Relaxed structures: WMo3N2

Biaxial strain was applied to WMo3N2 in the (100) plane. Positive strain is tensile. Indices refer to the conventional cell of the ordered crystal (Imm2). On the tetragonal axes of the simpler crystal in which Mo and W aren't told apart, (100) is of the type {100}. The atoms and the rest of the lattice relaxed, so that the only stress is the imposed one.

WMo3N2 (Imm2), relaxed in r2SCAN+rVV10 (VASP):
{"group": "Imm2", "cell": {"a": 4.202, "b": 4.24, "c": 8.124}, "sites": [["Mo", "2a", 0, 0, 0.7488], ["Mo", "2b", 0, 0.5, 0.0227], ["Mo", "2b", 0, 0.5, 0.4993], ["N", "2a", 0, 0, 0.4871], ["N", "2b", 0, 0.5, 0.7625], ["W", "2a", 0, 0, 0.2295]]}

WMo3N2 (Imm2), -1.6% biaxial strain in the (100) plane, relaxed in PBE (VASP):
{"group": "Imm2", "cell": {"a": 4.173, "b": 4.252, "c": 8.104}, "sites": [["Mo", "2a", 0, 0, 0.2512], ["Mo", "2b", 0, 0.5, 0.0005], ["Mo", "2b", 0, 0.5, 0.4794], ["N", "2a", 0, 0, 0.5114], ["N", "2b", 0, 0.5, 0.7386], ["W", "2a", 0, 0, 0.7689]]}

WMo3N2 (Imm2), -0.8% biaxial strain in the (100) plane, relaxed in PBE (VASP):
{"group": "Imm2", "cell": {"a": 4.207, "b": 4.232, "c": 8.17}, "sites": [["Mo", "2a", 0, 0, 0.2527], ["Mo", "2b", 0, 0.5, 0.4789], ["Mo", "2b", 0, 0.5, 0.999], ["N", "2a", 0, 0, 0.5123], ["N", "2b", 0, 0.5, 0.7378], ["W", "2a", 0, 0, 0.7693]]}

WMo3N2 (Imm2), +0.8% biaxial strain in the (100) plane, relaxed in PBE (VASP):
{"group": "Imm2", "cell": {"a": 4.196, "b": 4.274, "c": 8.301}, "sites": [["Mo", "2a", 0, 0, 0.7443], ["Mo", "2b", 0, 0.5, 0.0219], ["Mo", "2b", 0, 0.5, 0.504], ["N", "2a", 0, 0, 0.4863], ["N", "2b", 0, 0.5, 0.7634], ["W", "2a", 0, 0, 0.2301]]}

WMo3N2 (Imm2), +1.6% biaxial strain in the (100) plane, relaxed in PBE (VASP):
{"group": "Imm2", "cell": {"a": 4.18, "b": 4.308, "c": 8.367}, "sites": [["Mo", "2a", 0, 0, 0.7428], ["Mo", "2b", 0, 0.5, 0.0224], ["Mo", "2b", 0, 0.5, 0.5055], ["N", "2a", 0, 0, 0.4857], ["N", "2b", 0, 0.5, 0.7639], ["W", "2a", 0, 0, 0.2297]]}

WMo3N2 (Imm2), +1.6% biaxial strain in the (100) plane, relaxed in r2SCAN+rVV10 (VASP):
{"group": "Imm2", "cell": {"a": 4.165, "b": 4.307, "c": 8.258}, "sites": [["Mo", "2a", 0, 0, 0.7454], ["Mo", "2b", 0, 0.5, 0.0238], ["Mo", "2b", 0, 0.5, 0.5028], ["N", "2a", 0, 0, 0.4854], ["N", "2b", 0, 0.5, 0.7641], ["W", "2a", 0, 0, 0.2286]]}

WMo3N2 (Imm2), +1.6% biaxial strain in the (100) plane, other dimensions held, relaxed in PBE (VASP):
{"group": "Imm2", "cell": {"a": 4.213, "b": 4.308, "c": 8.367}, "sites": [["Mo", "2a", 0, 0, 0.7427], ["Mo", "2b", 0, 0.5, 0.0222], ["Mo", "2b", 0, 0.5, 0.5056], ["N", "2a", 0, 0, 0.486], ["N", "2b", 0, 0.5, 0.7636], ["W", "2a", 0, 0, 0.2299]]}
